Computed properties of Sr12Ag2AlIn (Cmmm)

This crystal was derived from Sr6AgIn (I4/mmm) by replacing 50% of the In by Mg in an ordered pattern, then replacing Mg by Al.

We optimised the atoms and lattice with plane-wave r2SCAN in VASP, keeping the symmetry. For comparison we relaxed it with PBEsol (VASP) and the machine-learned potential MACE-MPA-0.

Computing times, on virtual CPUs of a shared Intel Xeon server
Method | k-points | One run
r2SCAN (VASP) | 4×4×4 | not given
r2SCAN (GPAW) | 4×4×4 | 19 min on 8 CPUs
PBEsol (VASP) | 4×4×4 | not given
MACE-MPA-0 | n/a | under 1 s on 1 CPU
One run is the wall time to compute the 16-atom cell from scratch, at fixed geometry with those k-points, plus any analysis of its bands, orbitals and charges, which differs between methods.

The density of states is a broadened average over interpolated bands, and can be 20% or more from the value at the Fermi level itself.

The crystal is orthorhombic (Cmmm). Its primitive cell in POSCAR format:
Sr12Ag2AlIn
1.0
0 0 -8.094
-8.0914 0 0
4.0457 10.5592 0
Sr Ag Al In
12 2 1 1
Direct
0 0.252 0.5039
0.5 0.7529 0.5059
0.5 0.2471 0.4941
0 0.748 0.4961
0.7517 0.3419 0.1798
0.2483 0.8379 0.1798
0.7517 0.1621 0.8202
0.2483 0.6581 0.8202
0.7517 0.8379 0.1798
0.2483 0.3419 0.1798
0.7517 0.6581 0.8202
0.2483 0.1621 0.8202
0 0 0
0.5 0.5 0
0 0.5 0
0.5 0 0

Formation energy (eV/atom): r2SCAN gives −0.147, PBEsol gives −0.121, MACE-MPA-0 gives −0.137
Volume per atom (Å³): r2SCAN gives 43.22, PBEsol gives 40.65, MACE-MPA-0 gives 42.95
Density of states within 0.4 eV of E_F (states/eV per atom): r2SCAN gives 0.90, PBEsol gives 0.97

It has no band gap in r2SCAN.

At 0 K, MACE-MPA-0 finds a vibration that is very soft or unstable.